Relaxed structures: Ca2MgPt4Al3

In Ca2MgPt4Al3, one Mg atom in 4 was replaced by Li, Zn or Cd. All runs used one cell of 40 atoms, in which the atoms and the lattice relaxed.

Ca2MgPt4Al3 (P-4m2), relaxed in r2SCAN+D3(BJ)-ATM+SOC:
{"group": "P-4m2", "cell": {"a": 4.148, "c": 10.791}, "sites": [["Al", "1b", 0.5, 0.5, 0], ["Al", "2g", 0, 0.5, 0.6279], ["Ca", "2g", 0, 0.5, 0.2529], ["Mg", "1a", 0, 0, 0], ["Pt", "1c", 0.5, 0.5, 0.5], ["Pt", "1d", 0, 0, 0.5], ["Pt", "2g", 0, 0.5, 0.8564]]}

Li substituting for Mg in Ca2MgPt4Al3 (P-4m2), 1 in 4, relaxed in r2SCAN:
{"group": "I-4m2", "cell": {"a": 8.315, "c": 21.645}, "sites": [["Al", "8g", 0.2467, 0.2467, 0], ["Al", "8i", 0, 0.2496, 0.8139], ["Al", "8i", 0, 0.2504, 0.3142], ["Ca", "8i", 0, 0.2484, 0.1248], ["Ca", "8i", 0, 0.2509, 0.626], ["Li", "2a", 0, 0, 0], ["Mg", "2b", 0, 0, 0.5], ["Mg", "4f", 0, 0.5, 0.5011], ["Pt", "2c", 0, 0.5, 0.25], ["Pt", "2d", 0, 0.5, 0.75], ["Pt", "4e", 0, 0, 0.2503], ["Pt", "8h", 0.2499, 0.2501, 0.25], ["Pt", "8i", 0, 0.247, 0.9285], ["Pt", "8i", 0, 0.2509, 0.4287]]}

Li substituting for Mg in Ca2MgPt4Al3 (P-4m2), 1 in 4, relaxed in PBEsol:
{"group": "I-4m2", "cell": {"a": 8.247, "c": 21.704}, "sites": [["Al", "8g", 0.2462, 0.2462, 0], ["Al", "8i", 0, 0.2494, 0.8144], ["Al", "8i", 0, 0.2505, 0.3148], ["Ca", "8i", 0, 0.2489, 0.125], ["Ca", "8i", 0, 0.2509, 0.626], ["Li", "2a", 0, 0, 0], ["Mg", "2b", 0, 0, 0.5], ["Mg", "4f", 0, 0.5, 0.5016], ["Pt", "2c", 0, 0.5, 0.25], ["Pt", "2d", 0, 0.5, 0.75], ["Pt", "4e", 0, 0, 0.2504], ["Pt", "8h", 0.2498, 0.2502, 0.25], ["Pt", "8i", 0, 0.2456, 0.9281], ["Pt", "8i", 0, 0.2513, 0.4285]]}

Li substituting for Mg in Ca2MgPt4Al3 (P-4m2), 1 in 4, relaxed in r2SCAN+D3(BJ)-ATM+SOC:
{"group": "I-4m2", "cell": {"a": 8.276, "c": 21.525}, "sites": [["Al", "8g", 0.2467, 0.2467, 0], ["Al", "8i", 0, 0.2496, 0.8142], ["Al", "8i", 0, 0.2503, 0.3144], ["Ca", "8i", 0, 0.2487, 0.1248], ["Ca", "8i", 0, 0.2509, 0.6259], ["Li", "2a", 0, 0, 0], ["Mg", "2b", 0, 0, 0.5], ["Mg", "4f", 0, 0.5, 0.5014], ["Pt", "2c", 0, 0.5, 0.25], ["Pt", "2d", 0, 0.5, 0.75], ["Pt", "4e", 0, 0, 0.2503], ["Pt", "8h", 0.2499, 0.2501, 0.25], ["Pt", "8i", 0, 0.2462, 0.9286], ["Pt", "8i", 0, 0.251, 0.4288]]}

Li substituting for Mg in Ca2MgPt4Al3 (P-4m2), 1 in 4, relaxed in HSE06:
{"group": "I-4m2", "cell": {"a": 8.302, "c": 21.752}, "sites": [["Al", "8g", 0.2464, 0.2464, 0], ["Al", "8i", 0, 0.2496, 0.8139], ["Al", "8i", 0, 0.2503, 0.3141], ["Ca", "8i", 0, 0.2487, 0.1249], ["Ca", "8i", 0, 0.251, 0.6259], ["Li", "2a", 0, 0, 0], ["Mg", "2b", 0, 0, 0.5], ["Mg", "4f", 0, 0.5, 0.5012], ["Pt", "2c", 0, 0.5, 0.25], ["Pt", "2d", 0, 0.5, 0.75], ["Pt", "4e", 0, 0, 0.2502], ["Pt", "8h", 0.2499, 0.2501, 0.25], ["Pt", "8i", 0, 0.2469, 0.9281], ["Pt", "8i", 0, 0.2509, 0.4283]]}

Zn substituting for Mg in Ca2MgPt4Al3 (P-4m2), 1 in 4, relaxed in r2SCAN:
{"group": "I-4m2", "cell": {"a": 8.329, "c": 21.605}, "sites": [["Al", "8g", 0.2481, 0.2481, 0], ["Al", "8i", 0, 0.2499, 0.8139], ["Al", "8i", 0, 0.2502, 0.3142], ["Ca", "8i", 0, 0.25, 0.1252], ["Ca", "8i", 0, 0.251, 0.6263], ["Mg", "2b", 0, 0, 0.5], ["Mg", "4f", 0, 0.5, 0.5027], ["Pt", "2c", 0, 0.5, 0.25], ["Pt", "2d", 0, 0.5, 0.75], ["Pt", "4e", 0, 0, 0.2502], ["Pt", "8h", 0.2499, 0.2501, 0.25], ["Pt", "8i", 0, 0.2432, 0.9284], ["Pt", "8i", 0, 0.2521, 0.4291], ["Zn", "2a", 0, 0, 0]]}

Zn substituting for Mg in Ca2MgPt4Al3 (P-4m2), 1 in 4, relaxed in PBEsol:
{"group": "I-4m2", "cell": {"a": 8.254, "c": 21.695}, "sites": [["Al", "8g", 0.2475, 0.2475, 0], ["Al", "8i", 0, 0.2497, 0.8144], ["Al", "8i", 0, 0.2503, 0.3149], ["Ca", "8i", 0, 0.2502, 0.1252], ["Ca", "8i", 0, 0.2509, 0.6262], ["Mg", "2b", 0, 0, 0.5], ["Mg", "4f", 0, 0.5, 0.503], ["Pt", "2c", 0, 0.5, 0.25], ["Pt", "2d", 0, 0.5, 0.75], ["Pt", "4e", 0, 0, 0.2504], ["Pt", "8h", 0.2499, 0.2501, 0.25], ["Pt", "8i", 0, 0.2425, 0.928], ["Pt", "8i", 0, 0.2525, 0.4289], ["Zn", "2a", 0, 0, 0]]}

Zn substituting for Mg in Ca2MgPt4Al3 (P-4m2), 1 in 4, relaxed in r2SCAN+D3(BJ)-ATM+SOC:
{"group": "I-4m2", "cell": {"a": 8.287, "c": 21.511}, "sites": [["Al", "8g", 0.2481, 0.2481, 0], ["Al", "8i", 0, 0.2499, 0.8141], ["Al", "8i", 0, 0.2502, 0.3144], ["Ca", "8i", 0, 0.2501, 0.1253], ["Ca", "8i", 0, 0.2509, 0.6262], ["Mg", "2b", 0, 0, 0.5], ["Mg", "4f", 0, 0.5, 0.5027], ["Pt", "2c", 0, 0.5, 0.25], ["Pt", "2d", 0, 0.5, 0.75], ["Pt", "4e", 0, 0, 0.2502], ["Pt", "8h", 0.2499, 0.2501, 0.25], ["Pt", "8i", 0, 0.2431, 0.9285], ["Pt", "8i", 0, 0.2521, 0.4292], ["Zn", "2a", 0, 0, 0]]}

Zn substituting for Mg in Ca2MgPt4Al3 (P-4m2), 1 in 4, relaxed in HSE06:
{"group": "I-4m2", "cell": {"a": 8.306, "c": 21.773}, "sites": [["Al", "8g", 0.2478, 0.2478, 0], ["Al", "8i", 0, 0.2498, 0.8137], ["Al", "8i", 0, 0.2503, 0.3142], ["Ca", "8i", 0, 0.25, 0.1251], ["Ca", "8i", 0, 0.2509, 0.626], ["Mg", "2b", 0, 0, 0.5], ["Mg", "4f", 0, 0.5, 0.5025], ["Pt", "2c", 0, 0.5, 0.25], ["Pt", "2d", 0, 0.5, 0.75], ["Pt", "4e", 0, 0, 0.2503], ["Pt", "8h", 0.2499, 0.2501, 0.25], ["Pt", "8i", 0, 0.2442, 0.9276], ["Pt", "8i", 0, 0.252, 0.4286], ["Zn", "2a", 0, 0, 0]]}

Cd substituting for Mg in Ca2MgPt4Al3 (P-4m2), 1 in 4, relaxed in r2SCAN:
{"group": "I-4m2", "cell": {"a": 8.348, "c": 21.731}, "sites": [["Al", "8g", 0.2492, 0.2492, 0.5], ["Al", "8i", 0, 0.2501, 0.8128], ["Al", "8i", 0, 0.2503, 0.314], ["Ca", "8i", 0, 0.2488, 0.1259], ["Ca", "8i", 0, 0.251, 0.6266], ["Cd", "2a", 0, 0, 0], ["Mg", "2b", 0, 0, 0.5], ["Mg", "4f", 0, 0.5, 0.5002], ["Pt", "2c", 0, 0.5, 0.25], ["Pt", "2d", 0, 0.5, 0.75], ["Pt", "4e", 0, 0, 0.2503], ["Pt", "8h", 0.2494, 0.2506, 0.25], ["Pt", "8i", 0, 0.2509, 0.4284], ["Pt", "8i", 0, 0.2559, 0.926]]}

Cd substituting for Mg in Ca2MgPt4Al3 (P-4m2), 1 in 4, relaxed in PBEsol:
{"group": "I-4m2", "cell": {"a": 8.268, "c": 21.828}, "sites": [["Al", "8g", 0.2498, 0.2498, 0.5], ["Al", "8i", 0, 0.2502, 0.8135], ["Al", "8i", 0, 0.2505, 0.3146], ["Ca", "8i", 0, 0.2485, 0.1257], ["Ca", "8i", 0, 0.2507, 0.6266], ["Cd", "2a", 0, 0, 0], ["Mg", "2b", 0, 0, 0.5], ["Mg", "4f", 0, 0.5, 0.5002], ["Pt", "2c", 0, 0.5, 0.25], ["Pt", "2d", 0, 0.5, 0.75], ["Pt", "4e", 0, 0, 0.2503], ["Pt", "8h", 0.2494, 0.2506, 0.25], ["Pt", "8i", 0, 0.2509, 0.428], ["Pt", "8i", 0, 0.2558, 0.9257]]}

Cd substituting for Mg in Ca2MgPt4Al3 (P-4m2), 1 in 4, relaxed in r2SCAN+D3(BJ)-ATM+SOC:
{"group": "I-4m2", "cell": {"a": 8.303, "c": 21.641}, "sites": [["Al", "8g", 0.2492, 0.2492, 0.5], ["Al", "8i", 0, 0.2502, 0.8131], ["Al", "8i", 0, 0.2504, 0.3142], ["Ca", "8i", 0, 0.2487, 0.126], ["Ca", "8i", 0, 0.2507, 0.6267], ["Cd", "2a", 0, 0, 0], ["Mg", "2b", 0, 0, 0.5], ["Mg", "4f", 0, 0.5, 0.5001], ["Pt", "2c", 0, 0.5, 0.25], ["Pt", "2d", 0, 0.5, 0.75], ["Pt", "4e", 0, 0, 0.2503], ["Pt", "8h", 0.2494, 0.2506, 0.25], ["Pt", "8i", 0, 0.2507, 0.4284], ["Pt", "8i", 0, 0.2562, 0.9261]]}

Cd substituting for Mg in Ca2MgPt4Al3 (P-4m2), 1 in 4, relaxed in HSE06:
{"group": "I-4m2", "cell": {"a": 8.319, "c": 21.909}, "sites": [["Al", "8g", 0.2493, 0.2493, 0.5], ["Al", "8i", 0, 0.2501, 0.8128], ["Al", "8i", 0, 0.2506, 0.3141], ["Ca", "8i", 0, 0.2484, 0.1255], ["Ca", "8i", 0, 0.2504, 0.6265], ["Cd", "2a", 0, 0, 0], ["Mg", "2b", 0, 0, 0.5], ["Mg", "4f", 0, 0.5, 0.5003], ["Pt", "2c", 0, 0.5, 0.25], ["Pt", "2d", 0, 0.5, 0.75], ["Pt", "4e", 0, 0, 0.2504], ["Pt", "8h", 0.2494, 0.2506, 0.25], ["Pt", "8i", 0, 0.251, 0.4279], ["Pt", "8i", 0, 0.2563, 0.9253]]}
